Relaxed structures: Cs2KCuF6

In Cs2KCuF6, one F atom in 24 was replaced by O or S. All runs used one cell of 40 atoms, in which the atoms and the lattice relaxed.

Cs2KCuF6 (Fm-3m), spin-polarized, relaxed in r2SCAN:
{"group": "Fm-3m", "cell": {"a": 8.947}, "sites": [["Cs", "8c", 0.25, 0.25, 0.25], ["Cu", "4b", 0, 0, 0.5], ["F", "24e", 0, 0, 0.2874], ["K", "4a", 0, 0, 0]]}

Cs2KCuF6 (Fm-3m), spin-polarized, relaxed in PBEsol:
{"group": "Fm-3m", "cell": {"a": 8.92}, "sites": [["Cs", "8c", 0.25, 0.25, 0.25], ["Cu", "4b", 0, 0, 0.5], ["F", "24e", 0, 0, 0.2857], ["K", "4a", 0, 0, 0]]}

Cs2KCuF6 (Fm-3m), spin-polarized, relaxed in r2SCAN+D4:
{"group": "Fm-3m", "cell": {"a": 8.923}, "sites": [["Cs", "8c", 0.25, 0.25, 0.25], ["Cu", "4b", 0, 0, 0.5], ["F", "24e", 0, 0, 0.287], ["K", "4a", 0, 0, 0]]}

Cs2KCuF6 (Fm-3m), spin-polarized, relaxed in PBE0-1/3:
{"group": "Fm-3m", "cell": {"a": 8.983}, "sites": [["Cs", "8c", 0.25, 0.25, 0.25], ["Cu", "4b", 0, 0, 0.5], ["F", "24e", 0, 0, 0.29], ["K", "4a", 0, 0, 0]]}

O substituting for F in Cs2KCuF6 (Fm-3m), 1 in 24, spin-polarized, relaxed in r2SCAN:
{"group": "P4mm", "cell": {"a": 8.95, "c": 8.972}, "sites": [["Cs", "4d", 0.2481, 0.2481, 0.7505], ["Cs", "4d", 0.2509, 0.2509, 0.2504], ["Cu", "1a", 0, 0, 0.5002], ["Cu", "1b", 0.5, 0.5, 0.5009], ["Cu", "2c", 0, 0.5, 0.9994], ["F", "1a", 0, 0, 0.2882], ["F", "1a", 0, 0, 0.713], ["F", "1b", 0.5, 0.5, 0.2847], ["F", "2c", 0, 0.5, 0.2117], ["F", "2c", 0, 0.5, 0.7871], ["F", "4e", 0, 0.2126, 0.5005], ["F", "4e", 0, 0.2873, 0.9995], ["F", "4f", 0.2126, 0.5, 0.9989], ["F", "4f", 0.2861, 0.5, 0.5004], ["K", "1a", 0, 0, 0.0018], ["K", "1b", 0.5, 0.5, 0.0056], ["K", "2c", 0, 0.5, 0.4995], ["O", "1b", 0.5, 0.5, 0.709]]}

O substituting for F in Cs2KCuF6 (Fm-3m), 1 in 24, spin-polarized, relaxed in PBEsol:
{"group": "P4mm", "cell": {"a": 8.923, "c": 8.936}, "sites": [["Cs", "4d", 0.2485, 0.2485, 0.7505], ["Cs", "4d", 0.2511, 0.2511, 0.2505], ["Cu", "1a", 0, 0, 0.5005], ["Cu", "1b", 0.5, 0.5, 0.5024], ["Cu", "2c", 0, 0.5, 0.9994], ["F", "1a", 0, 0, 0.2868], ["F", "1a", 0, 0, 0.715], ["F", "1b", 0.5, 0.5, 0.2843], ["F", "2c", 0, 0.5, 0.2134], ["F", "2c", 0, 0.5, 0.7854], ["F", "4e", 0, 0.2142, 0.5008], ["F", "4e", 0, 0.2857, 0.9995], ["F", "4f", 0.2142, 0.5, 0.9989], ["F", "4f", 0.2843, 0.5, 0.4999], ["K", "1a", 0, 0, 0.0019], ["K", "1b", 0.5, 0.5, 0.0045], ["K", "2c", 0, 0.5, 0.4996], ["O", "1b", 0.5, 0.5, 0.7088]]}

O substituting for F in Cs2KCuF6 (Fm-3m), 1 in 24, spin-polarized, relaxed in r2SCAN+D4:
{"group": "P4mm", "cell": {"a": 8.926, "c": 8.947}, "sites": [["Cs", "4d", 0.2482, 0.2482, 0.7504], ["Cs", "4d", 0.2509, 0.2509, 0.2505], ["Cu", "1a", 0, 0, 0.5002], ["Cu", "1b", 0.5, 0.5, 0.501], ["Cu", "2c", 0, 0.5, 0.9994], ["F", "1a", 0, 0, 0.2879], ["F", "1a", 0, 0, 0.7132], ["F", "1b", 0.5, 0.5, 0.2846], ["F", "2c", 0, 0.5, 0.212], ["F", "2c", 0, 0.5, 0.7868], ["F", "4e", 0, 0.2129, 0.5004], ["F", "4e", 0, 0.287, 0.9996], ["F", "4f", 0.2129, 0.5, 0.9989], ["F", "4f", 0.2857, 0.5, 0.5004], ["K", "1a", 0, 0, 0.0017], ["K", "1b", 0.5, 0.5, 0.0055], ["K", "2c", 0, 0.5, 0.4995], ["O", "1b", 0.5, 0.5, 0.7095]]}

O substituting for F in Cs2KCuF6 (Fm-3m), 1 in 24, spin-polarized, relaxed in PBE0-1/3:
{"group": "P4mm", "cell": {"a": 8.982, "c": 9.018}, "sites": [["Cs", "4d", 0.248, 0.248, 0.7505], ["Cs", "4d", 0.2508, 0.2508, 0.2505], ["Cu", "1a", 0, 0, 0.5004], ["Cu", "1b", 0.5, 0.5, 0.4986], ["Cu", "2c", 0, 0.5, 0.9995], ["F", "1a", 0, 0, 0.2913], ["F", "1a", 0, 0, 0.7103], ["F", "1b", 0.5, 0.5, 0.2854], ["F", "2c", 0, 0.5, 0.2089], ["F", "2c", 0, 0.5, 0.7901], ["F", "4e", 0, 0.21, 0.5007], ["F", "4e", 0, 0.2899, 0.9995], ["F", "4f", 0.2099, 0.5, 0.9991], ["F", "4f", 0.2889, 0.5, 0.5001], ["K", "1a", 0, 0, 0.0021], ["K", "1b", 0.5, 0.5, 0.0056], ["K", "2c", 0, 0.5, 0.4997], ["O", "1b", 0.5, 0.5, 0.7076]]}

S substituting for F in Cs2KCuF6 (Fm-3m), 1 in 24, spin-polarized, relaxed in r2SCAN:
{"group": "P4mm", "cell": {"a": 8.967, "c": 9.258}, "sites": [["Cs", "4d", 0.237, 0.237, 0.7564], ["Cs", "4d", 0.2502, 0.2502, 0.2506], ["Cu", "1a", 0, 0, 0.5008], ["Cu", "1b", 0.5, 0.5, 0.4823], ["Cu", "2c", 0, 0.5, 0.0006], ["F", "1a", 0, 0, 0.2944], ["F", "1a", 0, 0, 0.71], ["F", "1b", 0.5, 0.5, 0.2769], ["F", "2c", 0, 0.5, 0.2076], ["F", "2c", 0, 0.5, 0.7928], ["F", "4e", 0, 0.2119, 0.502], ["F", "4e", 0, 0.2868, 0.0007], ["F", "4f", 0.2118, 0.5, 0], ["F", "4f", 0.2853, 0.5, 0.4841], ["K", "1a", 0, 0, 0.0117], ["K", "1b", 0.5, 0.5, 0.0253], ["K", "2c", 0, 0.5, 0.5001], ["S", "1b", 0.5, 0.5, 0.7209]]}

S substituting for F in Cs2KCuF6 (Fm-3m), 1 in 24, spin-polarized, relaxed in PBEsol:
{"group": "P4mm", "cell": {"a": 8.931, "c": 9.22}, "sites": [["Cs", "4d", 0.2371, 0.2371, 0.7578], ["Cs", "4d", 0.2498, 0.2498, 0.251], ["Cu", "1a", 0, 0, 0.5031], ["Cu", "1b", 0.5, 0.5, 0.4803], ["Cu", "2c", 0, 0.5, 0.0003], ["F", "1a", 0, 0, 0.2932], ["F", "1a", 0, 0, 0.716], ["F", "1b", 0.5, 0.5, 0.2731], ["F", "2c", 0, 0.5, 0.2093], ["F", "2c", 0, 0.5, 0.7905], ["F", "4e", 0, 0.2139, 0.5045], ["F", "4e", 0, 0.2851, 0.0003], ["F", "4f", 0.2136, 0.5, 0.9993], ["F", "4f", 0.2837, 0.5, 0.4823], ["K", "1a", 0, 0, 0.0128], ["K", "1b", 0.5, 0.5, 0.022], ["K", "2c", 0, 0.5, 0.5005], ["S", "1b", 0.5, 0.5, 0.7172]]}

S substituting for F in Cs2KCuF6 (Fm-3m), 1 in 24, spin-polarized, relaxed in r2SCAN+D4:
{"group": "P4mm", "cell": {"a": 8.94, "c": 9.226}, "sites": [["Cs", "4d", 0.2372, 0.2372, 0.7558], ["Cs", "4d", 0.25, 0.25, 0.2504], ["Cu", "1a", 0, 0, 0.5003], ["Cu", "1b", 0.5, 0.5, 0.4836], ["Cu", "2c", 0, 0.5, 0.0005], ["F", "1a", 0, 0, 0.2933], ["F", "1a", 0, 0, 0.7102], ["F", "1b", 0.5, 0.5, 0.2777], ["F", "2c", 0, 0.5, 0.2082], ["F", "2c", 0, 0.5, 0.7921], ["F", "4e", 0, 0.2123, 0.5014], ["F", "4e", 0, 0.2865, 0.0007], ["F", "4f", 0.2122, 0.5, 0.9998], ["F", "4f", 0.2848, 0.5, 0.4852], ["K", "1a", 0, 0, 0.0107], ["K", "1b", 0.5, 0.5, 0.0263], ["K", "2c", 0, 0.5, 0.5002], ["S", "1b", 0.5, 0.5, 0.7226]]}

S substituting for F in Cs2KCuF6 (Fm-3m), 1 in 24, spin-polarized, relaxed in PBE0-1/3:
{"group": "P4mm", "cell": {"a": 8.991, "c": 9.341}, "sites": [["Cs", "4d", 0.2367, 0.2367, 0.7578], ["Cs", "4d", 0.251, 0.251, 0.2514], ["Cu", "1a", 0, 0, 0.5028], ["Cu", "1b", 0.5, 0.5, 0.4774], ["Cu", "2c", 0, 0.5, 0.0008], ["F", "1a", 0, 0, 0.3001], ["F", "1a", 0, 0, 0.7083], ["F", "1b", 0.5, 0.5, 0.2722], ["F", "2c", 0, 0.5, 0.2038], ["F", "2c", 0, 0.5, 0.7967], ["F", "4e", 0, 0.2095, 0.5043], ["F", "4e", 0, 0.2891, 0.0005], ["F", "4f", 0.2091, 0.5, 0.0003], ["F", "4f", 0.2875, 0.5, 0.4812], ["K", "1a", 0, 0, 0.0164], ["K", "1b", 0.5, 0.5, 0.0214], ["K", "2c", 0, 0.5, 0.5], ["S", "1b", 0.5, 0.5, 0.7167]]}
